Relaxed structures: Y2ScZrP4

In Y2ScZrP4, every Y atom was replaced by La or Lu. Each began in the structure of Y2ScZrP4, and the atoms and the lattice relaxed within its symmetry.

Y2ScZrP4 (P2/m), relaxed in PBEsol:
{"group": "P2/m", "cell": {"a": 6.622, "b": 3.818, "c": 6.644, "beta": 109.3}, "sites": [["P", "2m", 0.2448, 0, 0.7339], ["P", "2n", 0.2551, 0.5, 0.2655], ["Sc", "1f", 0, 0.5, 0.5], ["Y", "1a", 0, 0, 0], ["Y", "1e", 0.5, 0.5, 0], ["Zr", "1g", 0.5, 0, 0.5]]}

La2ScZrP4 (P2/m), relaxed in PBEsol:
{"group": "P2/m", "cell": {"a": 6.818, "b": 3.931, "c": 6.904, "beta": 109.15}, "sites": [["La", "1a", 0, 0, 0], ["La", "1e", 0.5, 0.5, 0], ["P", "2m", 0.241, 0, 0.7186], ["P", "2n", 0.2612, 0.5, 0.2808], ["Sc", "1f", 0, 0.5, 0.5], ["Zr", "1g", 0.5, 0, 0.5]]}

Lu2ScZrP4 (P2/m), relaxed in PBEsol:
{"group": "P2/m", "cell": {"a": 6.53, "b": 3.765, "c": 6.544, "beta": 109.32}, "sites": [["Lu", "1a", 0, 0, 0], ["Lu", "1e", 0.5, 0.5, 0], ["P", "2m", 0.2469, 0, 0.7413], ["P", "2n", 0.2522, 0.5, 0.258], ["Sc", "1f", 0, 0.5, 0.5], ["Zr", "1g", 0.5, 0, 0.5]]}

La2ScZrP4 (P2/m), held on the lattice of Y2ScZrP4, relaxed in r2SCAN:
{"group": "P2/m", "cell": {"a": 6.706, "b": 3.868, "c": 6.727, "beta": 109.32}, "sites": [["La", "1a", 0, 0, 0], ["La", "1e", 0.5, 0.5, 0], ["P", "2m", 0.2397, 0, 0.718], ["P", "2n", 0.2603, 0.5, 0.281], ["Sc", "1f", 0, 0.5, 0.5], ["Zr", "1g", 0.5, 0, 0.5]]}

La2ScZrP4 (P2/m), held on the lattice of Y2ScZrP4, relaxed in PBEsol:
{"group": "P2/m", "cell": {"a": 6.622, "b": 3.818, "c": 6.644, "beta": 109.3}, "sites": [["La", "1a", 0, 0, 0], ["La", "1e", 0.5, 0.5, 0], ["P", "2m", 0.239, 0, 0.7177], ["P", "2n", 0.2597, 0.5, 0.2808], ["Sc", "1f", 0, 0.5, 0.5], ["Zr", "1g", 0.5, 0, 0.5]]}
